Relaxed structures: InGaAs2

The amount of Zn in strained InGaAs2 was varied, by putting it in place of one In atom in cells of 28 and 16 atoms. In each cell the atoms and the lattice normal to the strained plane relaxed.

InGaAs2 (R3m), under -1% of biaxial strain in the (0001) plane ({111} on the underlying cubic axes), relaxed in PBEsol (VASP):
{"group": "R3m", "cell": {"a": 4.118, "c": 20.527}, "sites": [["As", "3a", 0, 0, 0.0057], ["As", "3a", 0, 0, 0.4956], ["Ga", "3a", 0, 0, 0.1248], ["In", "3a", 0, 0, 0.6239]]}

Zn substituting for In in InGaAs2 (R3m), under -1% of biaxial strain in the (0001) plane ({111} on the underlying cubic axes), 14.3% Zn, relaxed in PBEsol (VASP):
{"group": "R3", "cell": {"a": 10.895, "c": 20.314}, "sites": [["As", "3a", 0, 0, 0.3548], ["As", "3a", 0, 0, 0.8518], ["As", "9b", 0.0476, 0.8094, 0.0282], ["As", "9b", 0.0485, 0.8104, 0.5181], ["As", "9b", 0.142, 0.4277, 0.3623], ["As", "9b", 0.1553, 0.445, 0.8539], ["Ga", "3a", 0, 0, 0.7316], ["Ga", "9b", 0.0462, 0.8125, 0.3976], ["Ga", "9b", 0.1433, 0.4294, 0.7339], ["In", "9b", 0.0532, 0.8105, 0.8988], ["In", "9b", 0.1395, 0.4238, 0.2329], ["Zn", "3a", 0, 0, 0.2345]]}

Zn substituting for In in InGaAs2 (R3m), under -1% of biaxial strain in the (0001) plane ({111} on the underlying cubic axes), 25% Zn, relaxed in PBEsol (VASP):
{"group": "R3m", "cell": {"a": 8.236, "c": 20.161}, "sites": [["As", "3a", 0, 0, 0.0046], ["As", "3a", 0, 0, 0.5005], ["As", "9b", 0.0011, 0.5006, 0.4954], ["As", "9b", 0.1768, 0.3535, 0.3367], ["Ga", "3a", 0, 0, 0.1256], ["Ga", "9b", 0.0046, 0.5023, 0.1244], ["In", "9b", 0.1702, 0.3403, 0.9591], ["Zn", "3a", 0, 0, 0.6224]]}
